Relaxed structures: Cd3Hg3S4Se2

One point defect at a time was put into Cd3Hg3S4Se2: S vacancy (site 1 of 4); Se vacancy (next to 4 Hg); Cd vacancy (next to 3 S and 1 Se). The perfect cell has 36 atoms. Its lattice was held, and the atoms relaxed.

A neutral S vacancy (site 1 of 4) in Cd3Hg3S4Se2 (P3m1), 36-atom cell, relaxed in r2SCAN (VASP):
35
Lattice="0 -7.3465 0 -6.3623 3.6732 0 0 0 -20.7608" pbc="T T T"
Hg -2.23 1.287 -20.637
Hg -4.413 -2.402 -20.484
Hg -0.126 -2.324 -20.484
S -2.31 1.334 -18.044
S -4.479 -2.374 -17.901
S -0.184 -2.281 -17.901
Cd -2.297 -3.573 -17.212
Cd -4.417 0.102 -17.212
Cd -0.266 0.153 -17.03
S -2.335 -3.809 -14.669
S -4.231 0.253 -14.669
Hg -1.028 0.593 -14.308
Hg -0.169 -3.089 -13.792
Hg -3.772 -1.983 -13.792
S -1.957 1.13 -11.588
S -4.129 -2.5 -11.305
S -6.262 1.153 -11.305
Cd -2.016 -3.848 -10.599
Cd -4.038 -0.004 -10.599
Cd -6.321 3.649 -10.559
Se -2.08 -3.726 -7.913
Se -4.176 -0.009 -7.913
Se -6.33 3.655 -7.881
Cd -4.188 -2.463 -6.951
Cd -6.323 1.185 -6.951
Cd -2.086 1.204 -6.861
S -0.029 -2.451 -4.374
S -4.254 -2.423 -4.374
S -2.16 1.247 -4.303
Hg -0.003 0.002 -3.588
Hg -2.147 -3.637 -3.463
Hg -4.286 0.005 -3.463
Se -0.108 0.062 -0.867
Se -2.245 -3.564 -0.775
Se -4.399 0.053 -0.775

A neutral S vacancy (site 1 of 4) in Cd3Hg3S4Se2 (P3m1), 36-atom cell, relaxed in PBEsol (VASP):
35
Lattice="0 -7.2845 0 -6.3086 3.6423 0 0 0 -20.6089" pbc="T T T"
Hg -2.209 1.276 -20.48
Hg -4.367 -2.387 -20.323
Hg -0.116 -2.309 -20.323
S -2.293 1.324 -17.919
S -4.449 -2.36 -17.766
S -0.18 -2.252 -17.766
Cd -2.274 -3.54 -17.094
Cd -4.38 0.097 -17.094
Cd -0.278 0.16 -16.859
S -2.294 -3.802 -14.568
S -4.163 0.245 -14.568
Hg -1.118 0.645 -14.2
Hg -0.143 -3.056 -13.694
Hg -3.734 -1.991 -13.694
S -1.942 1.121 -11.527
S -4.088 -2.485 -11.226
S -6.201 1.141 -11.226
Cd -1.99 -3.814 -10.521
Cd -4.001 -0.011 -10.521
Cd -6.268 3.619 -10.493
Se -2.063 -3.696 -7.86
Se -4.139 -0.007 -7.86
Se -6.28 3.626 -7.836
Cd -4.157 -2.443 -6.896
Cd -6.271 1.179 -6.896
Cd -2.069 1.194 -6.801
S -4.221 -2.402 -4.344
S -0.031 -2.428 -4.344
S -2.143 1.237 -4.268
Hg -0.006 0.004 -3.55
Hg -2.133 -3.604 -3.442
Hg -4.254 0.007 -3.442
Se -0.102 0.059 -0.86
Se -2.219 -3.534 -0.772
Se -4.358 0.046 -0.772

A neutral Se vacancy (next to 4 Hg) in Cd3Hg3S4Se2 (P3m1), 36-atom cell, relaxed in r2SCAN (VASP):
{"group": "P31m", "cell": {"a": 7.347, "c": 20.761}, "sites": [["Cd", "1a", 0, 0, 0.5064], ["Cd", "1a", 0, 0, 0.826], ["Cd", "2b", "1/3", "2/3", 0.5068], ["Cd", "2b", "1/3", "2/3", 0.8393], ["Cd", "3c", 0, 0.3372, 0.3296], ["Hg", "1a", 0, 0, 0.1934], ["Hg", "2b", "1/3", "2/3", 0.153], ["Hg", "3c", 0, 0.2404, 0.9981], ["Hg", "3c", 0, 0.34, 0.6701], ["S", "1a", 0, 0, 0.7038], ["S", "2b", "1/3", "2/3", 0.7129], ["S", "3c", 0, 0.3248, 0.8722], ["S", "3c", 0, 0.3338, 0.5442], ["S", "3c", 0, 0.3401, 0.205], ["Se", "1a", 0, 0, 0.3753], ["Se", "2b", "1/3", "2/3", 0.0281], ["Se", "2b", "1/3", "2/3", 0.3772]]}

A neutral Se vacancy (next to 4 Hg) in Cd3Hg3S4Se2 (P3m1), 36-atom cell, relaxed in PBEsol (VASP):
{"group": "P31m", "cell": {"a": 7.285, "c": 20.609}, "sites": [["Cd", "1a", 0, 0, 0.5063], ["Cd", "1a", 0, 0, 0.8265], ["Cd", "2b", "1/3", "2/3", 0.5069], ["Cd", "2b", "1/3", "2/3", 0.8389], ["Cd", "3c", 0, 0.3373, 0.3292], ["Hg", "1a", 0, 0, 0.1937], ["Hg", "2b", "1/3", "2/3", 0.1534], ["Hg", "3c", 0, 0.2414, 0.998], ["Hg", "3c", 0, 0.3393, 0.6702], ["S", "1a", 0, 0, 0.7042], ["S", "2b", "1/3", "2/3", 0.7128], ["S", "3c", 0, 0.3251, 0.8723], ["S", "3c", 0, 0.3337, 0.5445], ["S", "3c", 0, 0.341, 0.2048], ["Se", "1a", 0, 0, 0.3752], ["Se", "2b", "1/3", "2/3", 0.0279], ["Se", "2b", "1/3", "2/3", 0.3774]]}

A neutral Cd vacancy (next to 3 S and 1 Se) in Cd3Hg3S4Se2 (P3m1), 36-atom cell, spin-polarized, relaxed in r2SCAN (VASP):
{"group": "P31m", "cell": {"a": 7.347, "c": 20.761}, "sites": [["Cd", "1a", 0, 0, 0.8289], ["Cd", "2b", "1/3", "2/3", 0.5094], ["Cd", "2b", "1/3", "2/3", 0.8277], ["Cd", "3c", 0, 0.3174, 0.3365], ["Hg", "1a", 0, 0, 0.169], ["Hg", "2b", "1/3", "2/3", 0.1749], ["Hg", "3c", 0, 0.3315, 0.6594], ["Hg", "3c", 0, 0.3372, 0.9909], ["S", "1a", 0, 0, 0.7069], ["S", "2b", "1/3", "2/3", 0.706], ["S", "3c", 0, 0.3306, 0.2109], ["S", "3c", 0, 0.3311, 0.5403], ["S", "3c", 0, 0.334, 0.8685], ["Se", "1a", 0, 0, 0.0395], ["Se", "1a", 0, 0, 0.3912], ["Se", "2b", "1/3", "2/3", 0.0429], ["Se", "2b", "1/3", "2/3", 0.3772]]}

A neutral Cd vacancy (next to 3 S and 1 Se) in Cd3Hg3S4Se2 (P3m1), 36-atom cell, spin-polarized, relaxed in PBEsol (VASP):
{"group": "P31m", "cell": {"a": 7.285, "c": 20.609}, "sites": [["Cd", "1a", 0, 0, 0.8283], ["Cd", "2b", "1/3", "2/3", 0.5097], ["Cd", "2b", "1/3", "2/3", 0.8274], ["Cd", "3c", 0, 0.3161, 0.3367], ["Hg", "1a", 0, 0, 0.169], ["Hg", "2b", "1/3", "2/3", 0.175], ["Hg", "3c", 0, 0.3322, 0.6593], ["Hg", "3c", 0, 0.337, 0.9907], ["S", "1a", 0, 0, 0.7063], ["S", "2b", "1/3", "2/3", 0.7055], ["S", "3c", 0, 0.3295, 0.5398], ["S", "3c", 0, 0.3304, 0.2112], ["S", "3c", 0, 0.334, 0.8683], ["Se", "1a", 0, 0, 0.0397], ["Se", "1a", 0, 0, 0.3935], ["Se", "2b", "1/3", "2/3", 0.0432], ["Se", "2b", "1/3", "2/3", 0.3775]]}
